Crystal record: CsRbCu4Cl4I2 (P-1)

CsRbCu4Cl4I2 was modelled from CsCu2Cl2I (P21/m) by making a 2 + 2 superlattice of Cs and Rb (010) planes.

Structure relaxed by r2SCAN in the program VASP. Also run on that structure: the hybrid HSE06 (VASP). Relaxed separately: PBEsol (GPAW).

Computing times, on virtual CPUs of a shared Intel Xeon server
Method | k-points | One run
r2SCAN (VASP) | 3×3×2 | not given
r2SCAN (GPAW) | 3×3×2 | 47 min on 8 CPUs
PBEsol (GPAW) | 3×3×2 | 5.5 min on 8 CPUs
mBEEF (VASP) | 3×3×2 | not given
r2SCAN0 (VASP) | 2×2×1 | not given
HSE06 (VASP) | 2×2×1 | not given
One run is the wall time to compute the 24-atom cell from scratch, at fixed geometry with those k-points, plus any analysis of its bands, orbitals and charges, which differs between methods.

Spin-orbit coupling is left out of the properties listed below, though the crystal holds I. The formation energy's elemental references include the I2 molecule.

Method | Band gap (eV) | Formation energy (eV/atom) | Volume per atom (Å³) | Harmonic-mean electron mass (m_e)
r2SCAN | 2.46 | −1.082 | 27.95 | 0.411
HSE06 | 3.50 | n/a | n/a | n/a
PBEsol | 2.03 | −0.954 | 27.01 | 0.370

In r2SCAN the gap is direct in this ordered cell; the valence edge is mainly Cu d. r2SCAN0 typically makes a semiconductor's gap 0.7 eV too wide. The hybrid r2SCAN0 in the program VASP disagrees on the band gap, giving 4.46 eV. The machine-learned potential SevenNet-l3i5 disagrees on the volume per atom, giving 30.02 Å³.

At 0 K, the machine-learned potential SevenNet-l3i5 finds no imaginary vibration in a supercell of 48 atoms.

The crystal is triclinic, P-1 (No. 2), with a = 7.561 Å, b = 8.752 Å, c = 10.858 Å, α = 89.9°, β = 89.9°, γ = 69.0°. Its sites are Cl 2i (0.115, 0.270, 0.6180), 2i (0.117, 0.261, 0.1317), 2i (0.385, 0.376, 0.3758), 2i (0.637, 0.628, 0.1269); Cu 2i (0.386, 0.148, 0.0025), 2i (0.390, 0.149, 0.4967), 2i (0.389, 0.150, 0.2541), 2i (0.386, 0.148, 0.7440); I 2i (0.709, 0.075, 0.6230), 2i (0.707, 0.073, 0.1263); Rb 2i (0.176, 0.623, 0.6243); Cs 2i (0.172, 0.637, 0.1251).